Relaxed structures: CdSnO3

A uniaxial stress strained CdSnO3 along [010]. Positive strain is tensile. Indices refer to the conventional cell of the ordered crystal (Pnma). The atoms and the rest of the lattice relaxed, so that the only stress is the imposed one.

CdSnO3 (Pnma), +0.75% uniaxial strain along [010], relaxed in r2SCAN (VASP):
{"group": "Pnma", "cell": {"a": 5.604, "b": 7.981, "c": 5.48}, "sites": [["Cd", "4c", 0.046, 0.25, 0.9882], ["O", "4c", 0.0495, 0.75, 0.6107], ["O", "8d", 0.1977, 0.56, 0.1942], ["Sn", "4b", 0, 0, 0.5]]}

CdSnO3 (Pnma), +0.75% uniaxial strain along [010], relaxed in PBE (VASP):
{"group": "Pnma", "cell": {"a": 5.664, "b": 8.097, "c": 5.549}, "sites": [["Cd", "4c", 0.0452, 0.25, 0.9886], ["O", "4c", 0.0525, 0.75, 0.6125], ["O", "8d", 0.1973, 0.5613, 0.1938], ["Sn", "4b", 0, 0, 0.5]]}

CdSnO3 (Pnma), +1.5% uniaxial strain along [010], relaxed in r2SCAN (VASP):
{"group": "Pnma", "cell": {"a": 5.593, "b": 8.04, "c": 5.469}, "sites": [["Cd", "4c", 0.0458, 0.25, 0.9882], ["O", "4c", 0.0494, 0.75, 0.6097], ["O", "8d", 0.1973, 0.56, 0.1937], ["Sn", "4b", 0, 0, 0.5]]}

CdSnO3 (Pnma), +1.5% uniaxial strain along [010], relaxed in PBE (VASP):
{"group": "Pnma", "cell": {"a": 5.654, "b": 8.157, "c": 5.538}, "sites": [["Cd", "4c", 0.045, 0.25, 0.9885], ["O", "4c", 0.0524, 0.75, 0.6116], ["O", "8d", 0.1971, 0.5615, 0.1934], ["Sn", "4b", 0, 0, 0.5]]}

CdSnO3 (Pnma), +2.25% uniaxial strain along [010], relaxed in r2SCAN (VASP):
{"group": "Pnma", "cell": {"a": 5.582, "b": 8.1, "c": 5.458}, "sites": [["Cd", "4c", 0.0455, 0.25, 0.9882], ["O", "4c", 0.0493, 0.75, 0.6086], ["O", "8d", 0.1967, 0.5601, 0.193], ["Sn", "4b", 0, 0, 0.5]]}

CdSnO3 (Pnma), +2.25% uniaxial strain along [010], relaxed in PBE (VASP):
{"group": "Pnma", "cell": {"a": 5.643, "b": 8.218, "c": 5.527}, "sites": [["Cd", "4c", 0.0449, 0.25, 0.9885], ["O", "4c", 0.0523, 0.75, 0.6108], ["O", "8d", 0.1968, 0.5617, 0.1931], ["Sn", "4b", 0, 0, 0.5]]}

CdSnO3 (Pnma), +2.25% uniaxial strain along [010], other dimensions held, relaxed in r2SCAN (VASP):
{"group": "Pnma", "cell": {"a": 5.615, "b": 8.1, "c": 5.491}, "sites": [["Cd", "4c", 0.0449, 0.25, 0.9882], ["O", "4c", 0.0496, 0.75, 0.6093], ["O", "8d", 0.1979, 0.5601, 0.1943], ["Sn", "4b", 0, 0, 0.5]]}

CdSnO3 (Pnma), +2.25% uniaxial strain along [010], other dimensions held, relaxed in PBE (VASP):
{"group": "Pnma", "cell": {"a": 5.675, "b": 8.218, "c": 5.56}, "sites": [["Cd", "4c", 0.0442, 0.25, 0.9884], ["O", "4c", 0.0527, 0.75, 0.6114], ["O", "8d", 0.1977, 0.5618, 0.1941], ["Sn", "4b", 0, 0, 0.5]]}
